Cd7Cu (Fmmm)

Cd7Cu was modelled from Ag7Cu (Fmmm) by replacing Ag by Cd.

We optimised the atoms and lattice with plane-wave PBEsol, keeping the symmetry. For comparison we relaxed it with the hybrid HSE06, the machine-learned potential PET-OMat-S and r2SCAN.

Computing times, on virtual CPUs of a shared AMD EPYC server
Method | k-points | One run
PBEsol | 8×8×8 | 79 s on 1 CPU
r2SCAN | 8×8×8 | 76 s on 1 CPU
HSE06 | 7×7×7 | 56 s on 12 CPUs
HSE12s | 7×7×7 | 60 s on 12 CPUs
PET-OMat-S | n/a | under 1 s on 1 CPU
One run is the wall time to compute the 8-atom cell from scratch, at fixed geometry with those k-points, plus any analysis of its bands, orbitals and charges, which differs between methods.

PBEsol: This metal's shear constants change too much with the k-mesh or smearing to give. HSE06 tends to make a metal's bands too wide and its moments too large, so a GGA is often nearer to measurement. The density of states is a broadened average over interpolated bands, and can be 20% or more from the value at the Fermi level itself.

The crystal is orthorhombic (Fmmm). Its primitive cell in extended XYZ format, in Å:
8
Lattice="0 4.1798 6.4653 2.8963 0 6.4653 2.8963 4.1798 0" pbc="T T T"
Cu 0 0 0
Cd 2.896 4.18 6.465
Cd 2.896 4.18 3.062
Cd 2.896 4.18 9.868
Cd 1.448 2.09 1.522
Cd 4.344 6.27 11.409
Cd 1.448 2.09 4.944
Cd 4.344 6.27 7.987

Property | PBEsol | HSE06 | PET-OMat-S | r2SCAN
Formation energy (eV/atom) | 0.067 | 0.032 | 0.054 | 0.074
Volume per atom (Å³) | 19.57 | 21.11 | 21.16 | 20.36
Bulk modulus (GPa) | 61 | n/a | n/a | n/a
Density of states at E_F (states/eV per atom) | 0.33 | 0.30 | n/a | 0.32
Highest phonon at Γ (cm⁻¹) | 163 | n/a | 138 | 161

It has no band gap in PBEsol, and the states at the Fermi level are mainly Cd p and Cd s. It has none in HSE06 or HSE12s either.

At 0 K, PET-OMat-S finds almost no stiffness against one strain. In PBEsol it is unstable against its elements.